Cd4GeS5 (I4/mmm)

Cd4GeS5 was derived from Cd4SnS5 (I4/mmm; itself made from Pb4SnS5 by substitution) by replacing Sn by Ge.

How was it computed?
We optimised the atoms and lattice with plane-wave r2SCAN in our DFT code, keeping the symmetry. For comparison we relaxed it with the hybrid HSE06 (our DFT code), PBEsol (our DFT code) and the machine-learned potential PET-MAD-S 1.6.

Computing times, on virtual CPUs of a shared AMD EPYC server
Method | k-points | One run
r2SCAN (our DFT code) | 8×8×8 | 77 s on 1 CPU
PBEsol (our DFT code) | 8×8×8 | 56 s on 1 CPU
r2SCAN+SOC (our DFT code) | 8×8×8 | 81 s on 2 CPUs
MS1 (VASP) | 8×8×8 | not given
HSE06 (our DFT code) | 8×8×8 | 35 s on 16 CPUs
PET-MAD-S 1.6 | n/a | under 1 s on 1 CPU
One run is the wall time to compute the 10-atom cell from scratch, at fixed geometry with those k-points, plus any analysis of its bands, orbitals and charges, which differs between methods.

The formation energy's elemental references include the S8 molecule.

What does the calculation predict?
Property | r2SCAN | HSE06 | PBEsol | PET-MAD-S 1.6
Formation energy (eV/atom) | −0.627 | −0.544 | −0.507 | −0.639
Volume per atom (Å³) | 20.16 | 20.18 | 19.53 | 20.10
Bulk modulus (GPa) | n/a | n/a | 82 | 77
Shear modulus (GPa) | n/a | n/a | 39 | 36
Debye temperature from elasticity (K) | n/a | n/a | 318 | 310
Highest TO phonon at Γ (cm⁻¹) | 258 | n/a | 252 | 263

It has no band gap in r2SCAN. It has none in HSE06 either.

What is known of its stability?
At 0 K, r2SCAN finds it unstable, with imaginary vibration at the zone centre (down to 154i cm⁻¹).

Where are the atoms?
Tetragonal, I4/mmm (No. 139), with a = 3.846 Å, c = 27.263 Å
S 2b (0, 0, 1/2), 4e (0, 0, 0.3002), 4e (0, 0, 0.0995)
Cd 4e (0, 0, 0.3999), 4e (0, 0, 0.2000)
Ge 2a (0, 0, 0)

Cd has 6 S at 2.72 to 2.74 Å; Ge has 6 S at 2.71 to 2.72 Å.